Crystal record: Rh5Mn (P4/mmm)

This crystal was derived from Rh5Co (P4/mmm) by replacing Co by Mn.

PBEsol: plane-wave DFT (our DFT code), gave the structure
SevenNet-0: machine-learned potential, relaxed for itself
r2SCAN: meta-GGA DFT (VASP), at the PBEsol geometry

Computing times, on virtual CPUs of a shared AMD EPYC server
Method | k-points | One run
PBEsol (our DFT code) | 11×11×2 | 1.7 min on 1 CPU
r2SCAN (VASP) | 11×11×2 | not given
SevenNet-0 | n/a | under 1 s on 1 CPU
PBEsol+DMFT (w2dynamics) | 18×18×4 | not given
One run is the wall time to compute the 12-atom cell from scratch, at fixed geometry with those k-points, plus any analysis of its bands, orbitals and charges, which differs between methods. DMFT's k-points and times are for primitive cells, which can have fewer atoms, and one run covers its bands and all the iterations of its loop.

The formation energy's elemental references include antiferromagnetic fcc Mn. The density of states is a broadened average over interpolated bands, and can be 20% or more from the value at the Fermi level itself. Bulk Rh5Mn was computed with one antiparallel order, which can lower its symmetry. At its relaxed geometry under PBEsol, the parallel order ends within 15 meV per magnetic atom, so the true order is left open.

Property | PBEsol | SevenNet-0 | r2SCAN
Formation energy (eV/atom) | −0.022 | 0.007 | n/a
Volume per atom (Å³) | 13.05 | 13.79 | n/a
Bulk modulus (GPa) | 274 | 202 | n/a
Density of states within 0.4 eV of E_F (states/eV per atom) | 1.29 | n/a | 1.12
Shear modulus (GPa) | 175 | 67 | n/a

It has no band gap in PBEsol, and the states at the Fermi level are mainly Rh d and Mn d. The hybrid HSE06 in our DFT code has no result, as its electronic state failed the program's own checks. The hybrid HSE03 in our DFT code has no result, as its electronic state failed the program's own checks. Dynamical mean-field theory (PBEsol+DMFT in w2dynamics; U = 6 eV and J = 0.76 eV on Mn d; U = 4.5 eV and J = 0.67 eV on Rh d) describes the paramagnet at 600 K. Such results depend on U and J. The paramagnet is a bad metal, in which d electrons of Mn scatter too strongly to form quasiparticles, so it has no mass enhancement. It has unscreened d moments of up to 2.6 μB.

At 0 K, PBEsol finds no imaginary vibration at the zone centre.

The crystal is tetragonal (P4/mmm). Its 12-atom cell in POSCAR format:
Rh5Mn
1.0
0 1.874 -1.874
0 1.874 1.874
22.2938 0 0
Mn Rh
2 10
Direct
0 0 0
0 0 0.5
0.5 0.5 0.25
0 0 0.1655
0 0 0.3345
0.5 0.5 0.0773
0.5 0.5 0.4227
0.5 0.5 0.75
0 0 0.6655
0 0 0.8345
0.5 0.5 0.5773
0.5 0.5 0.9227